Monoclinic CsZnI3 from first principles

The starting structure is a calculated one from the Alexandria database (agm003708398).

The geometry is from PBEsol (GPAW, 500 eV cutoff) under symmetry constraints. Single-point runs followed with the hybrid HSE06 (VASP). Values from the machine-learned potential MACE-MPA-0 follow a separate relaxation.

Computing times, on virtual CPUs of a shared Intel Xeon server
Method | k-points | One run
PBEsol (GPAW) | 4×3×3 | 3.1 min on 2 CPUs
MS0 (VASP) | 4×3×3 | not given
r2SCAN (VASP) | 4×3×3 | not given
HSE06 (VASP) | 3×2×2 | not given
MACE-MPA-0 | n/a | under 1 s on 1 CPU
One run is the wall time to compute the 10-atom cell from scratch, at fixed geometry with those k-points, plus any analysis of its bands, orbitals and charges, which differs between methods. Semilocal runs correct the energies, forces and stresses of HSE06 (VASP) for a coarse k-mesh, and a single run's time leaves them out.

Spin-orbit coupling is left out of the properties listed below, though the crystal holds I. The formation energy's elemental references include the I2 molecule. The HSE06 k-mesh is coarse, which can put its gap about 0.05 eV off.

The crystal is monoclinic (C2/m). Its primitive cell in POSCAR format:
CsZnI3
1.0
6.1779 -0.0319 -0.0458
0.2899 8.3486 -0.112
0.3164 1.5444 8.2042
Zn I Cs
2 6 2
Direct
0 0.661 0.339
0 0.339 0.661
0.2284 0.6078 0.6078
0.7716 0.3922 0.3922
0.2466 0.6661 0.086
0.7534 0.3339 0.914
0.2466 0.086 0.6661
0.7534 0.914 0.3339
0.2443 0.1769 0.1769
0.7557 0.8231 0.8231

Zn has 4 I at 2.56 to 2.65 Å.

Property | PBEsol | HSE06 | MACE-MPA-0
Band gap (eV) | 3.00 | 4.19 | n/a
Formation energy (eV/atom) | −1.183 | n/a | −1.166
Volume per atom (Å³) | 42.44 | n/a | 49.06
Bulk modulus (GPa) | 8 | n/a | 5
Harmonic-mean electron mass (m_e) | 0.325 | 0.336 | n/a
Harmonic-mean hole mass (m_e) | 0.75 | 0.77 | n/a

In PBEsol the gap is direct; the valence edge is mainly I p; the conduction edge is mainly Zn s and I s.

At 0 K, PBEsol finds no imaginary vibration at the zone centre, though PBEsol in the program VASP finds a vibration that is very soft or unstable.